Relaxed structures: Mo4S7Te

The amount of Re in Mo4S7Te was varied, by putting it in place of one Mo atom (site 3 of 4) in cells of 24 and 12 atoms. In each cell the atoms and the lattice relaxed.

Re substituting for Mo (site 3 of 4) in Mo4S7Te (Pm), 12.5% Re, relaxed in PBE+D3(BJ) (VASP):
24
Lattice="-5.4903 3.1713 -0.0007 5.4903 3.1713 0.0007 -0.0005 3.1713 -12.3972" pbc="T T T"
Te -0.903 4.759 -11.136
Te -0.903 7.926 -11.136
S -3.661 6.343 -10.754
S 1.843 6.343 -10.735
Mo 0.97 4.749 -9.161
Mo 0.97 7.936 -9.161
Re -1.915 6.343 -9.133
Mo 3.633 6.343 -9.148
S 4.579 4.734 -7.656
S -0.912 4.779 -7.657
S 1.813 3.171 -7.56
S 1.827 6.343 -7.58
S -1.829 3.171 -4.723
S -4.58 4.758 -4.723
S 0.91 4.756 -4.723
S -1.829 6.343 -4.722
Mo -0.916 1.585 -3.159
Mo -3.665 3.171 -3.166
Mo 1.827 3.171 -3.167
Mo -0.916 4.757 -3.159
S 0.921 1.586 -1.597
S -1.842 3.171 -1.61
S 3.652 3.171 -1.601
S 0.921 4.757 -1.597

Re substituting for Mo (site 3 of 4) in Mo4S7Te (Pm), 25% Re, relaxed in PBE+D3(BJ) (VASP):
12
Lattice="0 -3.1536 0 -5.5023 0 -0.005 -0.0104 0 -12.4331" pbc="T T T"
Te -0.899 -1.577 -11.152
S -3.661 0 -10.811
Mo -4.482 -1.577 -9.188
Re -1.949 0 -9.155
S -0.914 -1.577 -7.717
S -3.69 0 -7.564
S -4.597 -1.577 -4.736
S -1.841 0 -4.736
Mo -0.924 -1.577 -3.169
Mo -3.677 0 -3.177
S -4.59 -1.577 -1.609
S -1.852 0 -1.614
